Magnetic moments of CoZnRhO4 (P4122)

The starting structure is that of Zn2TiO4 (P4122), with the Zn on one of its sites replaced by Co, and Ti replaced by Rh.

VASP relaxed the atoms and the lattice in PBE+U, with PBE PAW potentials (O, Co, Zn, Rh_pv), a 520 eV cutoff, Gaussian smearing of 0.05 eV, U = 3.32 eV on Co d and 4×4×3 k-points along the computed cell's own vectors. r2SCAN was run once at that geometry, with no U, from the same starting spins. The spins are collinear and spin–orbit coupling is left out, so no moment has an orbital part. An atom's moment is the part within a sphere round it, so the atoms' moments needn't add up to the cell's. In a test, such moments on V to Ni lay typically 0.2 to 0.4 μB from measured ordered moments. In a test, a search of spin orders like the one below ended with antiparallel spins for three in four known antiferromagnets, and with parallel ones for seven in eight ferromagnets.

Computing times, on virtual CPUs of a shared server
Method | k-points | Work | Runs | Total CPU time
PBE+U (VASP) | 4×4×3 | 1 cell of 28 atoms, relaxed | 12 | 31 h
r2SCAN (VASP) | 4×4×3 | 1 cell of 28 atoms, fixed geometry | 1 | 82 min
A total includes any relaxation, mostly from another method's geometry, and further runs for band edges, spin states, other properties or references, whose cells and meshes can differ.

In a metal, r2SCAN tends to overstate moments. The PBE+U formation energy is against the pure elements, each relaxed by the same method but with no U on Co. It includes the fitted corrections of Wang et al. (2021) that the Materials Project uses: −0.687 eV for each O and −1.638 eV for each Co. In a test on known compounds, such values lay typically 0.05 eV per atom from measured enthalpies, and over 0.18 in one case of ten. It doesn't show whether the crystal is stable against other compounds.

The crystal is tetragonal, P4122 (No. 91), with a = 6.070 Å, c = 8.517 Å. These and the sites are of the conventional cell, and the computed one has 28 atoms.

Element | Site | Position | Spin moment in PBE+U (μB) | Spin moment in r2SCAN (μB)
O | 8d | 0.7358, 0.0172, 0.0040 | −0.04 | 0.16
O | 8d | 0.5176, 0.2604, 0.2374 | −0.04 | 0.16
Co | 4c | 0.2518, 0.2518, 0.3750 | 2.60 | 2.77
Zn | 4a | 0, 0.2383, 0 | −0.01 | 0.03
Rh | 4b | 1/2, 0.2487, 0 | −0.49 | 0.42

Net spin moment of the 28-atom cell: PBE+U gives 8.00 μB, r2SCAN gives 16.00 μB
Formation energy: PBE+U gives −1.380 eV/atom
Volume: PBE+U gives 11.21 Å³ per atom

In PBE+U the state given has antiparallel spins that don't cancel, and no gap or one of under 0.1 eV. Its spins started with sizes of 0.6 μB on Co and 1 μB on Rh. The crystal was first relaxed from a start with parallel spins, and two other patterns of signs were then tried at that geometry. The first state is the one given. The nearest other had antiparallel spins that cancel, and lay 26 meV per atom of Co or Rh above it. An order that wasn't tried may lie lower. The relaxation kept the symmetry of the atoms and their starting spins. Any distortions of under 0.02 Å were then averaged out. r2SCAN reached another spin state than PBE+U did.